Relaxed structures: CdZnSn2O6

In CdZnSn2O6, every Cd atom was replaced by Mg, Cu or Ge. Each began in the structure of CdZnSn2O6, and the atoms and the lattice relaxed within its symmetry.

MgZnSn2O6 (R3), held on the lattice of CdZnSn2O6, relaxed in PBEsol (Quantum ESPRESSO):
{"group": "R3", "cell": {"a": 5.41, "c": 14.391}, "sites": [["Mg", "3a", 0, 0, 0.6408], ["O", "9b", 0.0107, 0.7053, 0.7506], ["O", "9b", 0.0331, 0.3598, 0.9121], ["Sn", "3a", 0, 0, 0.1513], ["Sn", "3a", 0, 0, 0.8507], ["Zn", "3a", 0, 0, 0.3689]]}
